Orthorhombic NbCr2Ga from first principles

NbCr2Ga was modelled from V3Ga (Pm-3n) by replacing V by Cr, then replacing 33.3% of the Cr by Nb in an ordered pattern.

VASP relaxed the cell in PBEsol, with PBE PAW potentials (Cr_pv, Ga_d, Nb_sv), a 500 eV cutoff, Gaussian smearing of 0.1 eV. A copy was also relaxed with the machine-learned potential PET-OMat-S.

Computing times, on virtual CPUs of a shared server
Method | k-points | One run
PBEsol (VASP) | 8×8×8 | 2.1 min on 8 CPUs
PET-OMat-S | n/a | under 1 s on 1 CPU
One run is the wall time to compute the 8-atom cell from scratch, at fixed geometry with those k-points, plus any analysis of its bands, orbitals and charges, which differs between methods.

The density of states is a broadened average over interpolated bands, and can be 20% or more from the value at the Fermi level itself. The properties listed below are for a state with no moment on Cr.

The crystal is orthorhombic, Ama2 (No. 40), with a = 4.760 Å, b = 6.696 Å, c = 6.735 Å. Its sites are Nb 4b (1/4, 0.372, 0.373); Cr 4b (1/4, 0.126, 0.121), 4a (0, 0, 0.504); Ga 4b (3/4, 0.237, 0.252).

Property | Method and value
Formation energy (eV/atom) | PBEsol gives −0.051, PET-OMat-S gives 0.016
Volume per atom (Å³) | PBEsol gives 13.42, PET-OMat-S gives 14.05
Bulk modulus (GPa) | PET-OMat-S gives 148
Density of states within 0.4 eV of E_F (states/eV per atom) | PBEsol gives 0.88

It has no band gap in PBEsol, and the states at the Fermi level are mainly Cr d.

At 0 K, PET-OMat-S finds no imaginary vibration in a supercell of 64 atoms.